Relaxed structures: MgAl7

Films of MgAl7 with (11-20) faces were cut to different thicknesses. Each has the bulk's composition, and bare surfaces. Indices refer to the conventional cell of the ordered crystal (R-3m). On the cubic axes of the simpler crystal in which Mg and Al aren't told apart, (11-20) is of the type {110}. The in-plane lattice was held at the bulk's, and all atoms relaxed.

The (11-20) surface of MgAl7 (R-3m), 4.3 Å film, relaxed in PBEsol (VASP):
24
Lattice="18.7788 0.0143 0 -0.447 4.9767 0 0 0 15.8945" pbc="T T F"
Mg -0.223 2.488 6.312
Al 16.21 0.467 6.535
Al 11.51 1.84 6.545
Al 6.822 3.151 6.545
Al 2.121 4.524 6.535
Al 9.389 0.007 6.559
Al 4.664 1.358 6.561
Al 13.668 3.633 6.561
Mg 0 0 7.947
Al 7.042 0.666 7.947
Al 13.885 1.161 7.947
Al 2.265 2.005 7.947
Al 9.166 2.495 7.947
Al 16.067 2.986 7.947
Al 4.447 3.83 7.947
Al 11.29 4.325 7.947
Al 9.389 0.007 9.336
Al 4.664 1.358 9.334
Al 11.51 1.84 9.35
Al 6.822 3.151 9.35
Al 13.668 3.633 9.334
Al 16.21 0.467 9.36
Al 2.121 4.524 9.36
Mg -0.223 2.488 9.582

The (11-20) surface of MgAl7 (R-3m), 5.8 Å film, relaxed in PBEsol (VASP):
32
Lattice="18.7788 0.0143 0 -0.447 4.9767 0 0 0 17.3417" pbc="T T F"
Mg -0.223 2.488 6.243
Al 9.389 0.007 6.586
Al 16.214 0.489 6.565
Al 4.692 1.305 6.627
Al 11.518 1.858 6.609
Al 6.814 3.133 6.609
Al 13.64 3.686 6.627
Al 2.118 4.501 6.565
Mg 0 0 7.838
Al 7.043 0.64 7.906
Al 13.885 1.203 7.905
Al 2.286 1.958 7.923
Al 9.166 2.495 7.897
Al 16.046 3.033 7.923
Al 4.447 3.788 7.905
Al 11.289 4.351 7.906
Al 9.389 0.007 9.444
Al 16.269 0.545 9.418
Al 4.671 1.3 9.437
Al 11.513 1.862 9.435
Al 6.819 3.129 9.435
Al 13.661 3.691 9.437
Al 2.063 4.446 9.418
Mg -0.223 2.488 9.504
Al 7.037 0.645 10.733
Al 13.863 1.198 10.714
Al 4.469 3.793 10.714
Al 11.295 4.346 10.733
Al 2.341 2.013 10.776
Al 9.166 2.495 10.755
Al 15.991 2.978 10.776
Mg 0 0 11.099

The (11-20) surface of MgAl7 (R-3m), 7.2 Å film, relaxed in PBEsol (VASP):
40
Lattice="18.7788 0.0143 0 -0.447 4.9767 0 0 0 18.789" pbc="T T F"
Mg -0.223 2.488 6.227
Al 16.218 0.616 6.602
Al 4.653 1.277 6.647
Al 11.54 1.853 6.649
Al 6.792 3.138 6.649
Al 13.679 3.714 6.647
Al 2.114 4.375 6.602
Al 9.389 0.007 6.654
Mg 0 0 7.799
Al 2.263 1.894 7.947
Al 16.069 3.097 7.947
Al 7.005 0.644 7.988
Al 13.914 1.24 7.989
Al 9.166 2.495 7.975
Al 4.418 3.751 7.989
Al 11.327 4.347 7.988
Al 9.389 0.007 9.394
Al 16.296 0.62 9.394
Al 4.621 1.271 9.394
Al 11.545 1.858 9.394
Mg -0.223 2.488 9.394
Al 6.787 3.133 9.394
Al 13.711 3.72 9.394
Al 2.036 4.371 9.394
Al 7.005 0.644 10.801
Al 13.914 1.24 10.8
Al 2.263 1.894 10.842
Al 9.166 2.495 10.814
Al 16.069 3.097 10.842
Al 4.418 3.751 10.8
Al 11.327 4.347 10.801
Mg 0 0 10.99
Al 9.389 0.007 12.135
Al 4.653 1.277 12.142
Al 11.54 1.853 12.14
Al 6.792 3.138 12.14
Al 13.679 3.714 12.142
Al 16.218 0.616 12.187
Al 2.114 4.375 12.187
Mg -0.223 2.488 12.562
